Trigonal Ba3ZrHf2O9 from first principles

This crystal was built from Pb3ZrTi2O9 (P-3m1; itself made from PbTiO3 by substitution) by replacing Ti by Sn, then replacing Pb by Sr, then replacing Sr by Ba, then replacing Sn by Hf.

Method
Structure relaxed by PBE in our DFT code. Also run on that structure: the hybrid HSE06@PBE (GPAW). Relaxed separately: the machine-learned potential MACE-MPA-0 and r2SCAN (our DFT code).

Computing times, on virtual CPUs of a shared Intel Xeon (Granite Rapids) server
Method | k-points | One run
PBE (our DFT code) | 6×6×4 | 38 s on 1 CPU
r2SCAN (our DFT code) | 6×6×4 | 96 s on 1 CPU
HSE06@PBE (GPAW) | 4×4×3 | not given
MACE-MPA-0 | n/a | under 1 s on 1 CPU
One run is the wall time to compute the 15-atom cell from scratch, at fixed geometry with those k-points, plus any analysis of its bands, orbitals and charges, which differs between methods.

Structure
data_Ba3ZrHf2O9
_symmetry_space_group_name_H-M 'P-3m1'
_symmetry_Int_Tables_number 164
_cell_length_a 5.958
_cell_length_b 5.958
_cell_length_c 7.297
_cell_angle_alpha 90
_cell_angle_beta 90
_cell_angle_gamma 120
loop_
_atom_site_label
_atom_site_fract_x
_atom_site_fract_y
_atom_site_fract_z
O1 0.1672 0.3344 0.3327
O2 0 0.5 0
Hf1 0.3333 0.6667 0.1658
Zr1 0 0 0.5
Ba1 0.6667 0.3333 0.3337
Ba2 0 0 0

Hf has 6 O at 2.10 Å; Zr has 6 O at 2.11 Å.

Properties
Property | PBE | HSE06@PBE | MACE-MPA-0 | r2SCAN
Band gap (eV) | 3.45 | 5.19 | n/a | 4.01
Formation energy (eV/atom) | −3.311 | n/a | −3.478 | −3.636
Volume per atom (Å³) | 14.96 | n/a | 15.05 | 14.67
Bulk modulus (GPa) | 153 | n/a | 156 | n/a
Harmonic-mean electron mass (m_e) | n/a | n/a | n/a | 0.506
Shear modulus (GPa) | 96 | n/a | 93 | n/a

In PBE the gap is indirect; the valence edge is mainly O p; the conduction edge is mainly Hf d and Zr d.

Stability
At 0 K, MACE-MPA-0 finds no imaginary vibration in a supercell of 60 atoms.